Relaxed structures: Ta2Co3Au2

Films of Ta2Co3Au2 with (0001) faces were cut to different thicknesses. Each has the bulk's composition, and bare surfaces. Indices refer to the conventional cell of the ordered crystal (R-3m). The in-plane lattice was held at the bulk's, and all atoms relaxed.

Ta2Co3Au2 (R-3m), relaxed in PBEsol (our DFT code):
{"group": "R-3m", "cell": {"a": 4.209, "c": 19.909}, "sites": [["Au", "6c", 0, 0, 0.1303], ["Co", "3a", 0, 0, 0], ["Co", "6c", 0, 0, 0.2643], ["Ta", "6c", 0, 0, 0.3858]]}

Ta2Co3Au2 (R-3m), relaxed in BEEF-vdW (VASP):
{"group": "R-3m", "cell": {"a": 4.271, "c": 20.491}, "sites": [["Au", "6c", 0, 0, 0.13], ["Co", "3a", 0, 0, 0], ["Co", "6c", 0, 0, 0.265], ["Ta", "6c", 0, 0, 0.3839]]}

The (0001) surface of Ta2Co3Au2 (R-3m), 6.6 Å film, spin-polarized, relaxed in r2SCAN (our DFT code):
7
Lattice="4.2246 0 0 -2.1123 3.6586 0 0 0 18.1897" pbc="T T F"
Au 0 2.439 6.487
Co 0 0 7.717
Ta 2.112 1.22 8.033
Co 0 2.439 9.095
Ta 0 0 10.157
Co 2.112 1.22 10.473
Au 0 2.439 11.703

The (0001) surface of Ta2Co3Au2 (R-3m), 6.6 Å film, spin-polarized, relaxed in PBEsol (our DFT code):
7
Lattice="4.2092 0 0 -2.1046 3.6453 0 0 0 18.1897" pbc="T T F"
Au 0 2.43 6.519
Co 0 0 7.727
Ta 2.105 1.215 8.039
Co 0 2.43 9.095
Ta 0 0 10.151
Co 2.105 1.215 10.463
Au 0 2.43 11.67

The (0001) surface of Ta2Co3Au2 (R-3m), 6.6 Å film, spin-polarized, relaxed in BEEF-vdW (VASP):
7
Lattice="4.2707 0 0 -2.1354 3.6986 0 0 0 18.1897" pbc="T T F"
Au 0 2.466 6.426
Co 0 0 7.702
Ta 2.135 1.233 8.046
Co 0 2.466 9.095
Ta 0 0 10.144
Co 2.135 1.233 10.488
Au 0 2.466 11.764

The (0001) surface of Ta2Co3Au2 (R-3m), 13.3 Å film, spin-polarized, relaxed in r2SCAN (our DFT code) (doubtful):
14
Lattice="4.2246 0 0 -2.1123 3.6586 0 0 0 24.826" pbc="T T F"
Au 0 2.439 6.421
Co 0 0 7.639
Ta 2.112 1.22 7.968
Co 0 2.439 9.073
Ta 0 0 10.043
Co 2.112 1.22 10.469
Au 0 2.439 11.682
Au 2.112 1.22 13.144
Co 0 2.439 14.357
Ta 0 0 14.783
Co 2.112 1.22 15.753
Ta 0 2.439 16.858
Co 0 0 17.187
Au 2.112 1.22 18.405

The (0001) surface of Ta2Co3Au2 (R-3m), 13.3 Å film, spin-polarized, relaxed in PBEsol (our DFT code):
14
Lattice="4.2092 0 0 -2.1046 3.6453 0 0 0 24.826" pbc="T T F"
Au 0 2.43 6.519
Co 0 0 7.723
Ta 2.105 1.215 8.039
Co 0 2.43 9.12
Ta 0 0 10.121
Co 2.105 1.215 10.492
Au 0 2.43 11.694
Au 2.105 1.215 13.132
Co 0 2.43 14.334
Ta 0 0 14.705
Co 2.105 1.215 15.706
Ta 0 2.43 16.787
Co 0 0 17.103
Au 2.105 1.215 18.307

The (0001) surface of Ta2Co3Au2 (R-3m), 13.3 Å film, spin-polarized, relaxed in BEEF-vdW (VASP):
14
Lattice="4.2707 0 0 -2.1354 3.6986 0 0 0 24.826" pbc="T T F"
Au 0 2.466 6.326
Co 0 0 7.6
Ta 2.135 1.233 7.963
Co 0 2.466 9.011
Ta 0 0 10.022
Co 2.135 1.233 10.425
Au 0 2.466 11.663
Au 2.135 1.233 13.163
Co 0 2.466 14.401
Ta 0 0 14.804
Co 2.135 1.233 15.815
Ta 0 2.466 16.863
Co 0 0 17.226
Au 2.135 1.233 18.5

The (0001) surface of Ta2Co3Au2 (R-3m), 19.9 Å film, relaxed in r2SCAN (our DFT code):
21
Lattice="4.2246 0 0 -2.1123 3.6586 0 0 0 31.4622" pbc="T T F"
Au 0 2.439 6.426
Co 0 0 7.661
Ta 2.112 1.22 7.986
Co 0 2.439 9.067
Ta 0 0 10.06
Co 2.112 1.22 10.425
Au 0 2.439 11.661
Au 2.112 1.22 13.113
Co 0 2.439 14.349
Ta 0 0 14.696
Co 2.112 1.22 15.731
Ta 0 2.439 16.767
Co 0 0 17.113
Au 2.112 1.22 18.349
Au 0 0 19.802
Co 2.112 1.22 21.037
Ta 0 2.439 21.402
Co 0 0 22.395
Ta 2.112 1.22 23.477
Co 0 2.439 23.801
Au 0 0 25.037

The (0001) surface of Ta2Co3Au2 (R-3m), 19.9 Å film, relaxed in PBEsol (our DFT code):
21
Lattice="4.2092 0 0 -2.1046 3.6453 0 0 0 31.4622" pbc="T T F"
Au 0 2.43 6.507
Co 0 0 7.72
Ta 2.105 1.215 8.034
Co 0 2.43 9.122
Ta 0 0 10.122
Co 2.105 1.215 10.476
Au 0 2.43 11.695
Au 2.105 1.215 13.134
Co 0 2.43 14.352
Ta 0 0 14.688
Co 2.105 1.215 15.731
Ta 0 2.43 16.774
Co 0 0 17.111
Au 2.105 1.215 18.328
Au 0 0 19.767
Co 2.105 1.215 20.986
Ta 0 2.43 21.341
Co 0 0 22.341
Ta 2.105 1.215 23.428
Co 0 2.43 23.742
Au 0 0 24.955

The (0001) surface of Ta2Co3Au2 (R-3m), 19.9 Å film, relaxed in BEEF-vdW (VASP):
21
Lattice="4.2707 0 0 -2.1354 3.6986 0 0 0 31.4622" pbc="T T F"
Au 0 2.466 6.212
Co 0 0 7.497
Ta 2.135 1.233 7.852
Co 0 2.466 8.918
Ta 0 0 9.92
Co 2.135 1.233 10.304
Au 0 2.466 11.567
Au 2.135 1.233 13.066
Co 0 2.466 14.326
Ta 0 0 14.697
Co 2.135 1.233 15.731
Ta 0 2.466 16.765
Co 0 0 17.136
Au 2.135 1.233 18.396
Au 0 0 19.896
Co 2.135 1.233 21.158
Ta 0 2.466 21.542
Co 0 0 22.544
Ta 2.135 1.233 23.611
Co 0 2.466 23.966
Au 0 0 25.25
